Relaxed structures: Sb2SeTe2

Films of Sb2SeTe2 with (010) faces were cut to different thicknesses. Each has the bulk's composition, and bare surfaces. Indices refer to the conventional cell of the ordered crystal (Cm). On the hexagonal axes of the simpler crystal in which Se and Te aren't told apart, (010) is of the type {11-20}. The in-plane lattice was held at the bulk's, and all atoms relaxed.

The (010) surface of Sb2SeTe2 (Cm), 4.2 Å film, relaxed in PBE (VASP):
20
Lattice="7.3246 -0.0105 0 -2.4322 21.0927 0 0 0 15.0932" pbc="T T F"
Sb 0.762 1.786 5.194
Te 5.804 3.543 5.192
Te 1.212 20.938 5.231
Sb 4.166 19.121 5.606
Te -0.874 17.406 6.029
Se 2.092 3.4 6.702
Sb 4.337 1.995 6.975
Se 7.298 0.105 7.094
Te 4.079 7.217 7.454
Sb 0.464 19.348 7.474
Sb 1.68 8.801 7.619
Te 2.863 17.763 7.639
Se 6.082 10.651 7.999
Sb 3.121 12.541 8.119
Se 0.876 13.947 8.391
Te 0.342 6.86 9.065
Sb 5.382 8.575 9.487
Te 2.428 10.392 9.862
Sb -0.454 12.332 9.899
Te 4.588 14.089 9.901

The (010) surface of Sb2SeTe2 (Cm), 6.3 Å film, relaxed in PBE (VASP):
30
Lattice="7.3246 -0.0105 0 -2.4322 21.0927 0 0 0 17.1863" pbc="T T F"
Sb 3.372 12.817 6.441
Te -1.182 17.32 6.412
Te 0.984 20.871 6.39
Sb 3.945 19.017 6.497
Sb 0.961 1.647 6.601
Sb 1.504 8.771 6.577
Se -0.964 10.802 6.624
Se 1.194 14.1 6.571
Te 3.633 6.932 7.134
Te 6.162 3.729 7.189
Sb 4.522 1.385 8.593
Se 2.173 2.944 8.593
Te 0.15 7.259 8.593
Sb 5.332 9.32 8.593
Te 2.549 10.808 8.593
Sb -0.042 12.586 8.593
Te 4.768 14.229 8.593
Te 2.602 17.509 8.593
Sb 0.029 18.956 8.593
Se 4.775 20.869 8.593
Te 6.162 3.729 9.998
Te 3.633 6.932 10.053
Sb 0.961 1.647 10.585
Sb 1.504 8.771 10.609
Se -0.964 10.802 10.563
Se 1.194 14.1 10.615
Sb 3.372 12.817 10.746
Sb 3.945 19.017 10.69
Te -1.182 17.32 10.774
Te 0.984 20.871 10.796

The (010) surface of Sb2SeTe2 (Cm), 8.4 Å film, relaxed in PBE (VASP):
40
Lattice="7.3246 -0.0105 0 -2.4322 21.0927 0 0 0 19.2795" pbc="T T F"
Te 1.249 21.073 5.106
Sb 0.881 1.855 5.245
Te 5.981 3.7 5.313
Te -0.984 17.435 5.266
Sb 4.067 19.243 5.265
Se 2.216 3.405 6.818
Se 0.003 0.02 7.021
Sb 4.512 2.008 6.993
Te 2.757 17.507 7.029
Sb 0.315 19.1 7.084
Sb 3.185 12.472 7.515
Te 3.999 7.079 7.55
Sb 1.565 8.616 7.586
Se 0.926 13.869 7.553
Se 6.089 10.573 7.719
Te 4.584 14.196 9.22
Te 0.283 6.936 9.434
Sb -0.369 12.491 9.352
Sb 5.241 8.691 9.482
Te 2.426 10.554 9.526
Te 3.643 0.007 9.754
Te -0.933 17.483 9.846
Sb 4.024 19.237 9.797
Sb 0.847 1.945 9.928
Te 5.8 3.65 10.059
Se 7.305 0.026 11.56
Se 2.142 3.323 11.727
Te 2.783 17.625 11.729
Sb 0.349 19.163 11.694
Sb 4.402 1.925 11.764
Sb 1.531 8.554 12.196
Te 3.973 6.96 12.25
Se -1.213 10.566 12.259
Sb 3.296 12.554 12.287
Se 1 13.952 12.461
Te 0.232 6.888 14.014
Sb 5.283 8.696 14.015
Sb -0.336 12.402 14.035
Te 4.765 14.247 13.966
Te 2.465 10.526 14.174
